Relaxed structures: Ru3Ir2Co

The amount of Pt in Ru3Ir2Co was varied, by putting it in place of one Ir atom in cells of 54, 24 and 12 atoms. In each cell the atoms and the lattice relaxed.

Ru3Ir2Co (P-3m1), spin-polarized, relaxed in TM (VASP):
{"group": "P-3m1", "cell": {"a": 2.668, "c": 12.965}, "sites": [["Co", "1b", 0, 0, 0.5], ["Ir", "2d", "1/3", "2/3", 0.1705], ["Ru", "1a", 0, 0, 0], ["Ru", "2d", "1/3", "2/3", 0.6582]]}

Pt substituting for Ir in Ru3Ir2Co (P-3m1), 5.56% Pt, spin-polarized, relaxed in PBEsol (our DFT code):
{"group": "R3m", "cell": {"a": 7.984, "c": 38.711}, "sites": [["Co", "9b", 0.2215, 0.1108, 0.6111], ["Co", "9b", 0.2216, 0.4432, 0.9445], ["Co", "9b", 0.222, 0.444, 0.6111], ["Ir", "3a", 0, 0, 0.3876], ["Ir", "3a", 0, 0, 0.7209], ["Ir", "9b", 0.1108, 0.5554, 0.5013], ["Ir", "9b", 0.1109, 0.5554, 0.8347], ["Ir", "9b", 0.111, 0.2221, 0.5013], ["Ir", "18c", 0, 0.3355, 0.0543], ["Pt", "3a", 0, 0, 0.0542], ["Ru", "3a", 0, 0, 0.2251], ["Ru", "3a", 0, 0, 0.5584], ["Ru", "3a", 0, 0, 0.8919], ["Ru", "9b", 0.1098, 0.5549, 0.6632], ["Ru", "9b", 0.1107, 0.5554, 0.3305], ["Ru", "9b", 0.1109, 0.5555, 0.997], ["Ru", "9b", 0.2215, 0.443, 0.7783], ["Ru", "9b", 0.2219, 0.4439, 0.1111], ["Ru", "9b", 0.2222, 0.4444, 0.4445], ["Ru", "18c", 0.0001, 0.3333, 0.5584]]}

Pt substituting for Ir in Ru3Ir2Co (P-3m1), 5.56% Pt, spin-polarized, relaxed in r2SCAN (our DFT code) (doubtful):
{"group": "R3m", "cell": {"a": 8.035, "c": 39.019}, "sites": [["Co", "9b", 0.2215, 0.1108, 0.2778], ["Co", "9b", 0.222, 0.444, 0.6111], ["Co", "9b", 0.2221, 0.4442, 0.2777], ["Ir", "3a", 0, 0, 0.0545], ["Ir", "3a", 0, 0, 0.3879], ["Ir", "9b", 0.1107, 0.5554, 0.1677], ["Ir", "9b", 0.1109, 0.5555, 0.5011], ["Ir", "9b", 0.111, 0.222, 0.1678], ["Ir", "18c", 0, 0.3359, 0.7211], ["Pt", "3a", 0, 0, 0.7212], ["Ru", "3a", 0, 0, 0.2244], ["Ru", "3a", 0, 0, 0.558], ["Ru", "3a", 0, 0, 0.8913], ["Ru", "9b", 0.1097, 0.5549, 0.3305], ["Ru", "9b", 0.1106, 0.5553, 0.9978], ["Ru", "9b", 0.1107, 0.5553, 0.6644], ["Ru", "9b", 0.2214, 0.4428, 0.445], ["Ru", "9b", 0.2219, 0.4438, 0.7778], ["Ru", "9b", 0.2222, 0.4444, 0.1111], ["Ru", "18c", 0.0002, 0.3334, 0.2244]]}

Pt substituting for Ir in Ru3Ir2Co (P-3m1), 12.5% Pt, spin-polarized, relaxed in PBEsol (our DFT code):
{"group": "P3m1", "cell": {"a": 5.326, "c": 12.906}, "sites": [["Co", "1b", "1/3", "2/3", 0.4997], ["Co", "3d", 0.3325, 0.1662, 0.5001], ["Ir", "1c", "2/3", "1/3", 0.8306], ["Ir", "3d", 0.1666, 0.3332, 0.8289], ["Ir", "3d", 0.5, 0.0001, 0.1705], ["Pt", "1a", 0, 0, 0.171], ["Ru", "1a", 0, 0, 0.6581], ["Ru", "1b", "1/3", "2/3", 0.0003], ["Ru", "1c", "2/3", "1/3", 0.341], ["Ru", "3d", 0.1688, 0.3377, 0.3438], ["Ru", "3d", 0.3365, 0.1682, 0.9984], ["Ru", "3d", 0.5001, 0.0001, 0.658]]}

Pt substituting for Ir in Ru3Ir2Co (P-3m1), 12.5% Pt, spin-polarized, relaxed in r2SCAN (our DFT code) (doubtful):
{"group": "P3m1", "cell": {"a": 5.363, "c": 13.002}, "sites": [["Co", "1b", "1/3", "2/3", 0.5001], ["Co", "3d", 0.3338, 0.1669, 0.5002], ["Ir", "1c", "2/3", "1/3", 0.8315], ["Ir", "3d", 0.1666, 0.3332, 0.8294], ["Ir", "3d", 0.5, 0, 0.1698], ["Pt", "1a", 0, 0, 0.1702], ["Ru", "1a", 0, 0, 0.6601], ["Ru", "1b", "1/3", "2/3", 0.0003], ["Ru", "1c", "2/3", "1/3", 0.3391], ["Ru", "3d", 0.0006, 0.5003, 0.6598], ["Ru", "3d", 0.169, 0.338, 0.3422], ["Ru", "3d", 0.3368, 0.1684, 0.9983]]}

Pt substituting for Ir in Ru3Ir2Co (P-3m1), 25% Pt, spin-polarized, relaxed in PBEsol (our DFT code):
12
Lattice="2.664 0 0 -1.332 2.3071 0 0 0 25.8675" pbc="T T T"
Pt 0 1.538 2.207
Ru 1.332 0.769 4.501
Co 0 0 6.486
Ru 0 1.538 8.537
Ir 1.332 0.769 10.744
Ru 0 0 12.941
Ir 0 1.538 15.14
Ru 1.332 0.769 17.35
Co 0 0 19.382
Ru 0 1.538 21.418
Ir 1.332 0.769 23.637
Ru 0 0 25.794

Pt substituting for Ir in Ru3Ir2Co (P-3m1), 25% Pt, spin-polarized, relaxed in r2SCAN (our DFT code) (doubtful):
12
Lattice="2.6844 0 0 -1.3422 2.3248 0 0 0 26.0567" pbc="T T T"
Pt 0 1.55 2.207
Ru 1.342 0.775 4.512
Co 0 0 6.549
Ru 0 1.55 8.628
Ir 1.342 0.775 10.831
Ru 0 0 13.036
Ir 0 1.55 15.242
Ru 1.342 0.775 17.449
Co 0 0 19.522
Ru 0 1.55 21.596
Ir 1.342 0.775 23.818
Ru 0 0 25.98

Pt substituting for Ir in Ru3Ir2Co (P-3m1), 25% Pt, spin-polarized, relaxed in TM (VASP):
12
Lattice="2.6731 0 0 -1.3366 2.315 0 0 0 25.9646" pbc="T T T"
Pt 0 1.543 2.214
Ru 1.337 0.772 4.506
Co 0 0 6.51
Ru 0 1.543 8.574
Ir 1.337 0.772 10.785
Ru 0 0 12.989
Ir 0 1.543 15.195
Ru 1.337 0.772 17.408
Co 0 0 19.456
Ru 0 1.543 21.507
Ir 1.337 0.772 23.73
Ru 0 0 25.897
